Relaxed structures: WMo

In WMo, every Mo atom was replaced by Si, Nb or Re. Each began in the structure of WMo, and the atoms and the lattice relaxed within its symmetry.

WSi (Pm-3m), unstable to distortion according to a learned potential, relaxed in PBEsol (Quantum ESPRESSO):
{"group": "Pm-3m", "cell": {"a": 3.03}, "sites": [["Si", "1a", 0, 0, 0], ["W", "1b", 0.5, 0.5, 0.5]]}

WSi (Pm-3m), unstable to distortion according to a learned potential, relaxed in LDA (GPAW):
{"group": "Pm-3m", "cell": {"a": 3.014}, "sites": [["Si", "1a", 0, 0, 0], ["W", "1b", 0.5, 0.5, 0.5]]}

WSi (Pm-3m), unstable to distortion according to a learned potential, relaxed in r2SCAN (GPAW):
{"group": "Pm-3m", "cell": {"a": 3.042}, "sites": [["Si", "1a", 0, 0, 0], ["W", "1b", 0.5, 0.5, 0.5]]}

WNb (Pm-3m), relaxed in LDA (GPAW):
{"group": "Pm-3m", "cell": {"a": 3.18}, "sites": [["Nb", "1a", 0, 0, 0], ["W", "1b", 0.5, 0.5, 0.5]]}

WRe (Pm-3m), relaxed in LDA (GPAW):
{"group": "Pm-3m", "cell": {"a": 3.097}, "sites": [["Re", "1a", 0, 0, 0], ["W", "1b", 0.5, 0.5, 0.5]]}

WRe (Pm-3m), relaxed in r2SCAN (GPAW):
{"group": "Pm-3m", "cell": {"a": 3.132}, "sites": [["Re", "1a", 0, 0, 0], ["W", "1b", 0.5, 0.5, 0.5]]}

WRe (Pm-3m), relaxed in PBE (CP2K):
{"group": "Pm-3m", "cell": {"a": 3.139}, "sites": [["Re", "1a", 0, 0, 0], ["W", "1b", 0.5, 0.5, 0.5]]}

WNb (Pm-3m), held on the lattice of WMo, relaxed in LDA (GPAW):
{"group": "Pm-3m", "cell": {"a": 3.12}, "sites": [["Nb", "1a", 0, 0, 0], ["W", "1b", 0.5, 0.5, 0.5]]}

WNb (Pm-3m), held on the lattice of WMo, relaxed in r2SCAN (GPAW):
{"group": "Pm-3m", "cell": {"a": 3.163}, "sites": [["Nb", "1a", 0, 0, 0], ["W", "1b", 0.5, 0.5, 0.5]]}

WNb (Pm-3m), held on the lattice of WMo, relaxed in PBE (CP2K):
{"group": "Pm-3m", "cell": {"a": 3.172}, "sites": [["Nb", "1a", 0, 0, 0], ["W", "1b", 0.5, 0.5, 0.5]]}
